Relaxed structures: Co4B3

Hydrostatic pressure was applied to Co4B3. The atoms and the lattice relaxed at each pressure.

Co4B3 (C2/c), at 2.5 GPa, spin-polarized, relaxed in PBEsol:
{"group": "C2/c", "cell": {"a": 6.227, "b": 4.833, "c": 7.54, "beta": 100.73}, "sites": [["B", "4e", 0, 0.0735, 0.75], ["B", "8f", 0.2366, 0.0765, 0.9411], ["Co", "8f", 0.0423, 0.2441, 0.4847], ["Co", "8f", 0.2027, 0.4299, 0.7886]]}

Co4B3 (C2/c), at 5 GPa, spin-polarized, relaxed in PBEsol:
{"group": "C2/c", "cell": {"a": 6.215, "b": 4.819, "c": 7.513, "beta": 100.74}, "sites": [["B", "4e", 0, 0.0725, 0.75], ["B", "8f", 0.2365, 0.0767, 0.9413], ["Co", "8f", 0.0421, 0.2441, 0.4836], ["Co", "8f", 0.2021, 0.4298, 0.7883]]}

Co4B3 (C2/c), at 7.5 GPa, spin-polarized, relaxed in PBEsol:
{"group": "C2/c", "cell": {"a": 6.204, "b": 4.807, "c": 7.487, "beta": 100.76}, "sites": [["B", "4e", 0, 0.0715, 0.75], ["B", "8f", 0.2365, 0.0768, 0.9415], ["Co", "8f", 0.0419, 0.244, 0.4827], ["Co", "8f", 0.2016, 0.4296, 0.7879]]}

Co4B3 (C2/c), at 10 GPa, spin-polarized, relaxed in PBEsol:
{"group": "C2/c", "cell": {"a": 6.193, "b": 4.795, "c": 7.463, "beta": 100.78}, "sites": [["B", "4e", 0, 0.0707, 0.75], ["B", "8f", 0.2364, 0.0769, 0.9417], ["Co", "8f", 0.0417, 0.244, 0.4818], ["Co", "8f", 0.2012, 0.4295, 0.7875]]}
